Relaxed structures: ScCuO2

A uniaxial stress strained ScCuO2 along [0001]. Positive strain is tensile. The atoms and the rest of the lattice relaxed, so that the only stress is the imposed one.

ScCuO2 (R-3m), -1.2% uniaxial strain along [0001], relaxed in PBEsol (VASP):
{"group": "R-3m", "cell": {"a": 3.222, "c": 16.78}, "sites": [["Cu", "3a", 0, 0, 0], ["O", "6c", 0, 0, 0.1075], ["Sc", "3b", 0, 0, 0.5]]}

ScCuO2 (R-3m), -1.2% uniaxial strain along [0001], relaxed in PBE (Quantum ESPRESSO) (doubtful):
{"group": "R-3m", "cell": {"a": 3.256, "c": 16.965}, "sites": [["Cu", "3a", 0, 0, 0], ["O", "6c", 0, 0, 0.1078], ["Sc", "3b", 0, 0, 0.5]]}

ScCuO2 (R-3m), +1.2% uniaxial strain along [0001], relaxed in PBEsol (VASP):
{"group": "R-3m", "cell": {"a": 3.193, "c": 17.188}, "sites": [["Cu", "3a", 0, 0, 0], ["O", "6c", 0, 0, 0.1065], ["Sc", "3b", 0, 0, 0.5]]}

ScCuO2 (R-3m), +1.2% uniaxial strain along [0001], relaxed in PBE (Quantum ESPRESSO) (doubtful):
{"group": "R-3m", "cell": {"a": 3.229, "c": 17.377}, "sites": [["Cu", "3a", 0, 0, 0], ["O", "6c", 0, 0, 0.1069], ["Sc", "3b", 0, 0, 0.5]]}

ScCuO2 (R-3m), +2.4% uniaxial strain along [0001], relaxed in PBEsol (VASP):
{"group": "R-3m", "cell": {"a": 3.18, "c": 17.392}, "sites": [["Cu", "3a", 0, 0, 0], ["O", "6c", 0, 0, 0.1061], ["Sc", "3b", 0, 0, 0.5]]}

ScCuO2 (R-3m), +2.4% uniaxial strain along [0001], relaxed in PBE (Quantum ESPRESSO) (doubtful):
{"group": "R-3m", "cell": {"a": 3.216, "c": 17.583}, "sites": [["Cu", "3a", 0, 0, 0], ["O", "6c", 0, 0, 0.1065], ["Sc", "3b", 0, 0, 0.5]]}

ScCuO2 (R-3m), +2.4% uniaxial strain along [0001], other dimensions held, relaxed in PBEsol (VASP):
{"group": "R-3m", "cell": {"a": 3.207, "c": 17.392}, "sites": [["Cu", "3a", 0, 0, 0], ["O", "6c", 0, 0, 0.1064], ["Sc", "3b", 0, 0, 0.5]]}

ScCuO2 (R-3m), +2.4% uniaxial strain along [0001], other dimensions held, relaxed in PBE (Quantum ESPRESSO) (doubtful):
{"group": "R-3m", "cell": {"a": 3.242, "c": 17.583}, "sites": [["Cu", "3a", 0, 0, 0], ["O", "6c", 0, 0, 0.1068], ["Sc", "3b", 0, 0, 0.5]]}
